Relaxed structures: Ga2NP

The amount of S in strained Ga2NP was varied, by putting it in place of one P atom in cells of 36 and 16 atoms. In each cell the atoms and the lattice normal to the strained plane relaxed.

Ga2NP (P3m1), under -4.5% of biaxial strain in the (0001) plane, relaxed in SCAN (GPAW):
{"group": "P3m1", "cell": {"a": 3.392, "c": 5.998}, "sites": [["Ga", "1a", 0, 0, 0.456], ["Ga", "1b", "1/3", "2/3", 0.0305], ["N", "1a", 0, 0, 0.127], ["P", "1b", "1/3", "2/3", 0.6364]]}

Ga2NP (P3m1), under -4.5% of biaxial strain in the (0001) plane, relaxed in PBEsol (SIESTA):
{"group": "P3m1", "cell": {"a": 3.392, "c": 5.989}, "sites": [["Ga", "1a", 0, 0, 0.4553], ["Ga", "1b", "1/3", "2/3", 0.0316], ["N", "1a", 0, 0, 0.1273], ["P", "1b", "1/3", "2/3", 0.6358]]}

S substituting for P in Ga2NP (P3m1), under -4.5% of biaxial strain in the (0001) plane, 11.1% S, relaxed in PBE (VASP):
{"group": "R3m", "cell": {"a": 10.177, "c": 18.102}, "sites": [["Ga", "3a", 0, 0, 0.1016], ["Ga", "3a", 0, 0, 0.436], ["Ga", "3a", 0, 0, 0.761], ["Ga", "9b", 0.2196, 0.4393, 0.6261], ["Ga", "9b", 0.2201, 0.11, 0.2937], ["Ga", "9b", 0.2216, 0.4431, 0.2917], ["Ga", "18c", 0.0001, 0.3339, 0.7678], ["N", "9b", 0.2208, 0.1104, 0.0676], ["N", "9b", 0.2218, 0.1109, 0.4026], ["N", "9b", 0.2221, 0.4441, 0.4018], ["P", "3a", 0, 0, 0.2326], ["P", "3a", 0, 0, 0.5672], ["P", "18c", 0.0026, 0.3336, 0.8994], ["S", "3a", 0, 0, 0.8979]]}

S substituting for P in Ga2NP (P3m1), under -4.5% of biaxial strain in the (0001) plane, 11.1% S, relaxed in PBEsol (SIESTA):
{"group": "R3m", "cell": {"a": 10.177, "c": 17.971}, "sites": [["Ga", "3a", 0, 0, 0.101], ["Ga", "3a", 0, 0, 0.4357], ["Ga", "3a", 0, 0, 0.761], ["Ga", "9b", 0.2196, 0.4392, 0.626], ["Ga", "9b", 0.22, 0.11, 0.2937], ["Ga", "9b", 0.2216, 0.4431, 0.292], ["Ga", "18c", 0.0001, 0.3339, 0.7674], ["N", "9b", 0.2209, 0.1104, 0.0679], ["N", "9b", 0.2217, 0.1109, 0.4029], ["N", "9b", 0.2221, 0.4441, 0.4023], ["P", "3a", 0, 0, 0.2324], ["P", "3a", 0, 0, 0.5673], ["P", "18c", 0.0027, 0.3338, 0.8993], ["S", "3a", 0, 0, 0.8979]]}

S substituting for P in Ga2NP (P3m1), under -4.5% of biaxial strain in the (0001) plane, 25% S, relaxed in PBE (VASP):
{"group": "P3m1", "cell": {"a": 6.785, "c": 6.089}, "sites": [["Ga", "1b", "1/3", "2/3", 0.0457], ["Ga", "1c", "2/3", "1/3", 0.4491], ["Ga", "3d", 0.1607, 0.3215, 0.4531], ["Ga", "3d", 0.3345, 0.1672, 0.0303], ["N", "1c", "2/3", "1/3", 0.1262], ["N", "3d", 0.1667, 0.3333, 0.1286], ["P", "3d", 0.3383, 0.1692, 0.6372], ["S", "1b", "1/3", "2/3", 0.6318]]}

S substituting for P in Ga2NP (P3m1), under -4.5% of biaxial strain in the (0001) plane, 25% S, relaxed in SCAN (GPAW):
{"group": "P3m1", "cell": {"a": 6.785, "c": 6.056}, "sites": [["Ga", "1b", "1/3", "2/3", 0.0442], ["Ga", "1c", "2/3", "1/3", 0.4499], ["Ga", "3d", 0.1613, 0.3226, 0.4532], ["Ga", "3d", 0.3345, 0.1673, 0.031], ["N", "1c", "2/3", "1/3", 0.1249], ["N", "3d", 0.1668, 0.3336, 0.127], ["P", "3d", 0.3377, 0.1688, 0.6379], ["S", "1b", "1/3", "2/3", 0.6338]]}

S substituting for P in Ga2NP (P3m1), under -4.5% of biaxial strain in the (0001) plane, 25% S, relaxed in PBEsol (SIESTA):
{"group": "P3m1", "cell": {"a": 6.785, "c": 6.039}, "sites": [["Ga", "1b", "1/3", "2/3", 0.0459], ["Ga", "1c", "2/3", "1/3", 0.4487], ["Ga", "3d", 0.1609, 0.3218, 0.4532], ["Ga", "3d", 0.3345, 0.1673, 0.0313], ["N", "1c", "2/3", "1/3", 0.1247], ["N", "3d", 0.1668, 0.3336, 0.1273], ["P", "3d", 0.3385, 0.1692, 0.6373], ["S", "1b", "1/3", "2/3", 0.6334]]}
